Relaxed structures: V5S8

In V5S8, one V atom in 10 (site 1 of 3) was replaced by Fe, Cd or Sb. All runs used one cell of 26 atoms, in which the atoms and the lattice relaxed.

Fe substituting for V (site 1 of 3) in V5S8 (C2/m), 1 in 10, spin-polarized, relaxed in PBEsol:
{"group": "P2/m", "cell": {"a": 7.657, "b": 6.499, "c": 7.868, "beta": 91.34}, "sites": [["Fe", "1a", 0, 0, 0], ["S", "2m", 0.2322, 0, 0.5611], ["S", "2m", 0.2996, 0, 0.98], ["S", "2n", 0.1927, 0.5, 0.5183], ["S", "2n", 0.2687, 0.5, 0.932], ["S", "4o", 0.0289, 0.2479, 0.2017], ["S", "4o", 0.4648, 0.2488, 0.2909], ["V", "1h", 0.5, 0.5, 0.5], ["V", "2j", 0.5, 0.2948, 0], ["V", "2k", 0, 0.2046, 0.5], ["V", "2m", 0.2317, 0, 0.2719], ["V", "2n", 0.2596, 0.5, 0.2184]]}

Cd substituting for V (site 1 of 3) in V5S8 (C2/m), 1 in 10, spin-polarized, relaxed in PBEsol:
{"group": "P2/m", "cell": {"a": 7.942, "b": 6.518, "c": 8.282, "beta": 93.35}, "sites": [["Cd", "1a", 0, 0, 0], ["S", "2m", 0.2218, 0, 0.4454], ["S", "2m", 0.3209, 0, 0.0097], ["S", "2n", 0.1968, 0.5, 0.4825], ["S", "2n", 0.2745, 0.5, 0.044], ["S", "4o", 0.0544, 0.2588, 0.7721], ["S", "4o", 0.4747, 0.2518, 0.7106], ["V", "1h", 0.5, 0.5, 0.5], ["V", "2j", 0.5, 0.2945, 0], ["V", "2k", 0, 0.2057, 0.5], ["V", "2m", 0.2509, 0, 0.7215], ["V", "2n", 0.2792, 0.5, 0.7693]]}

Sb substituting for V (site 1 of 3) in V5S8 (C2/m), 1 in 10, spin-polarized, relaxed in PBEsol:
{"group": "P2/m", "cell": {"a": 7.98, "b": 6.535, "c": 8.369, "beta": 93.63}, "sites": [["S", "2m", 0.2203, 0, 0.4353], ["S", "2m", 0.326, 0, 0.9908], ["S", "2n", 0.1949, 0.5, 0.4896], ["S", "2n", 0.2734, 0.5, 0.0433], ["S", "4o", 0.0627, 0.2536, 0.7688], ["S", "4o", 0.4773, 0.2517, 0.7108], ["Sb", "1a", 0, 0, 0], ["V", "1h", 0.5, 0.5, 0.5], ["V", "2j", 0.5, 0.3014, 0], ["V", "2k", 0, 0.2006, 0.5], ["V", "2m", 0.2515, 0, 0.7041], ["V", "2n", 0.287, 0.5, 0.7723]]}
